Relaxed structures: TaNbWC3

In TaNbWC3, every Nb atom was replaced by Ti, V or Hf. Each began in the structure of TaNbWC3, and the atoms and the lattice relaxed within its symmetry.

TaHfWC3 (Imm2), held on the lattice of TaNbWC3, relaxed in PBE (VASP):
{"group": "Imm2", "cell": {"a": 3.14, "b": 4.45, "c": 9.428}, "sites": [["C", "2b", 0, 0.5, 0.3372], ["C", "2b", 0, 0.5, 0.6664], ["C", "2b", 0, 0.5, 0.9965], ["Hf", "2a", 0, 0, 0.6662], ["Ta", "2a", 0, 0, 0.3329], ["W", "2a", 0, 0, 0.0007]]}
